Computed properties of CsRbLi2Br4 (Amm2)

The starting structure is a calculated one from the Open Quantum Materials Database.

We optimised the atoms and lattice with plane-wave HSE06 in our DFT code, keeping the symmetry. We then ran rSCAN (VASP) on the result. For comparison we relaxed it with r2SCAN (our DFT code) and the machine-learned potential PET-OMat-S.

Computing times, on virtual CPUs of a shared AMD EPYC server
Method | k-points | One run
HSE06 (our DFT code) | 3×6×6 | 86 s on 2 CPUs
r2SCAN (our DFT code) | 3×6×6 | 64 s on 1 CPU
rSCAN (VASP) | 3×6×6 | not given
MS1 (VASP) | 3×6×6 | not given
DD-RSH-CAM (VASP) | 2×3×3 | not given
HSE06+BSE (VASP) | 3×5×5 | not given
PET-OMat-S | n/a | under 1 s on 1 CPU
One run is the wall time to compute the 8-atom cell from scratch, at fixed geometry with those k-points, plus any analysis of its bands, orbitals and charges, which differs between methods. One run of DD-RSH-CAM (VASP) leaves out the run for its permittivity. The time of a method with +BSE in its name includes its semilocal bands and screening, but not the run whose gap it borrows.

The formation energy's elemental references include the Br2 molecule.

Band gap (eV): HSE06 gives 5.55, r2SCAN gives 5.06, rSCAN gives 5.00
Formation energy (eV/atom): HSE06 gives −1.842, r2SCAN gives −1.975, PET-OMat-S gives −1.786
Volume per atom (Å³): HSE06 gives 33.70, r2SCAN gives 33.15, PET-OMat-S gives 34.36
Harmonic-mean electron mass (m_e): r2SCAN gives 0.389, rSCAN gives 0.390

In HSE06 the gap is direct. The hybrid DD-RSH-CAM in the program VASP disagrees on the band gap, giving 7.57 eV. Excitons were added by the Bethe-Salpeter equation (HSE06+BSE, in VASP), on PBEsol bands moved rigidly to the gap of HSE06. In tests, such excitons' binding energies lay up to 35% above those of published calculations. The ions are held still. In a polar crystal their screening weakens the real binding, at times severalfold if it is well under 1 eV. The equation's k-mesh and limited bands can put its refractive index 5% off, or 10% near the absorption edge. HSE06's gap is often 1 to 3 eV too narrow in a wide-gap crystal, and about 1 eV in a thin film, which puts the excitons too low by as much, and an index up to 15% too high. In HSE06+BSE, the lowest direct exciton's binding energy is 0.83 eV, the lowest bright exciton's energy is 4.72 eV and the mean refractive index at 589 nm is 1.83. The binding energy counts from the smallest direct gap, and that exciton is bright.

At 0 K, HSE06 finds no imaginary vibration at the zone centre, though PBEsol in our DFT code finds a vibration that is very soft or unstable.

data_CsRbLi2Br4
_symmetry_space_group_name_H-M 'Amm2'
_symmetry_Int_Tables_number 38
_cell_length_a 7.798
_cell_length_b 4.434
_cell_length_c 15.594
_cell_angle_alpha 90
_cell_angle_beta 90
_cell_angle_gamma 90
loop_
_atom_site_label
_atom_site_fract_x
_atom_site_fract_y
_atom_site_fract_z
Li1 0 0 0.7358
Li2 0.5 0 0.532
Br1 0 0 0.3186
Br2 0.5 0 0.9444
Br3 0.2559 0 0.6378
Rb1 0.5 0 0.2643
Cs1 0 0 0.0037

Rb has 6 Br at 3.53 to 3.58 Å; Li has 4 Br at 2.51 to 2.60 Å.